NbW3NiSi7 (Pmm2)

This crystal was built from MoCo3NiSi7 (Pmm2; itself made from CoSi2 by substitution) by replacing Co by W, then replacing Mo by Nb.

How was it computed?
Structure relaxed by PBEsol in the program VASP.

Computing times, on virtual CPUs of a shared Intel Xeon server
Method | k-points | One run
PBEsol (VASP) | 10×4×5 | not given
r2SCAN (GPAW) | 10×4×5 | 7.5 min on 8 CPUs
One run is the wall time to compute the 12-atom cell from scratch, at fixed geometry with those k-points, plus any analysis of its bands, orbitals and charges, which differs between methods.

A machine-learned potential finds that this structure, once disturbed, distorts and gains at least 184 meV per atom. The properties listed below are for a state with no moment on Ni. The density of states is a broadened average over interpolated bands, and can be 20% or more from the value at the Fermi level itself. The k-mesh alone can make changes of about 3% in the density of states, so its trend here is hardly resolved.

Where are the atoms?
The crystal is orthorhombic, Pmm2 (No. 25), with a = 3.087 Å, b = 8.705 Å, c = 6.662 Å. Its sites are Si 2h (1/2, 0.250, 0.696), 2h (1/2, 0.242, 0.305), 1a (0, 0, 0.226), 1b (0, 1/2, 0.197), 1b (0, 1/2, 0.797); W 2g (0, 0.245, 0.005), 1d (1/2, 1/2, 0.494); Ni 1c (1/2, 0, 0.485); Nb 1a (0, 0, 0.789).

What does the calculation predict?
Method | Formation energy (eV/atom) | Volume per atom (Å³) | Density of states within 0.4 eV of E_F (states/eV per atom)
PBEsol | 0.031 | 14.92 | 0.53

It has no band gap in PBEsol. The machine-learned potential PET-OMat-S has no result, as it relaxes the crystal to another structure.

What is known of its stability?
In PBEsol it is unstable against its elements.